Relaxed structures: Ca2AsI

In Ca2AsI, every Ca atom was replaced by Mg, Ba or Pb. Each began in the structure of Ca2AsI, and the atoms and the lattice relaxed within its symmetry.

Ca2AsI (R3m), relaxed in r2SCAN (VASP):
{"group": "R3m", "cell": {"a": 4.35, "c": 23.224}, "sites": [["As", "3a", 0, 0, 0.3967], ["Ca", "3a", 0, 0, 0.7937], ["Ca", "3a", 0, 0, 0], ["I", "3a", 0, 0, 0.5686]]}

Ca2AsI (R3m), relaxed in PBEsol (VASP):
{"group": "R3m", "cell": {"a": 4.293, "c": 22.864}, "sites": [["As", "3a", 0, 0, 0.6033], ["Ca", "3a", 0, 0, 0.0006], ["Ca", "3a", 0, 0, 0.2053], ["I", "3a", 0, 0, 0.4318]]}

Mg2AsI (R3m), unstable to distortion according to a learned potential, relaxed in r2SCAN (VASP):
{"group": "R3m", "cell": {"a": 4.107, "c": 22.483}, "sites": [["As", "3a", 0, 0, 0.6015], ["I", "3a", 0, 0, 0.4166], ["Mg", "3a", 0, 0, 0.2241], ["Mg", "3a", 0, 0, 0.9988]]}

Mg2AsI (R3m), unstable to distortion according to a learned potential, relaxed in PBEsol (VASP):
{"group": "R3m", "cell": {"a": 4.067, "c": 21.663}, "sites": [["As", "3a", 0, 0, 0.6024], ["I", "3a", 0, 0, 0.4231], ["Mg", "3a", 0, 0, 0.217], ["Mg", "3a", 0, 0, 0.9984]]}

Ba2AsI (R3m), relaxed in PBEsol (VASP):
{"group": "R3m", "cell": {"a": 4.696, "c": 25.256}, "sites": [["As", "3a", 0, 0, 0.6025], ["Ba", "3a", 0, 0, 0.0037], ["Ba", "3a", 0, 0, 0.2008], ["I", "3a", 0, 0, 0.434]]}

Pb2AsI (R3m), relaxed in PBEsol (VASP):
{"group": "R3m", "cell": {"a": 4.323, "c": 23.896}, "sites": [["As", "3a", 0, 0, 0.6027], ["I", "3a", 0, 0, 0.4296], ["Pb", "3a", 0, 0, 0.0037], ["Pb", "3a", 0, 0, 0.205]]}

Pb2AsI (R3m), held on the lattice of Ca2AsI, relaxed in r2SCAN (VASP):
{"group": "R3m", "cell": {"a": 4.35, "c": 23.224}, "sites": [["As", "3a", 0, 0, 0.6029], ["I", "3a", 0, 0, 0.4303], ["Pb", "3a", 0, 0, 0.0035], ["Pb", "3a", 0, 0, 0.2043]]}

Pb2AsI (R3m), held on the lattice of Ca2AsI, relaxed in PBEsol (VASP):
{"group": "R3m", "cell": {"a": 4.293, "c": 22.863}, "sites": [["As", "3a", 0, 0, 0.3972], ["I", "3a", 0, 0, 0.5688], ["Pb", "3a", 0, 0, 0.7971], ["Pb", "3a", 0, 0, 0.996]]}
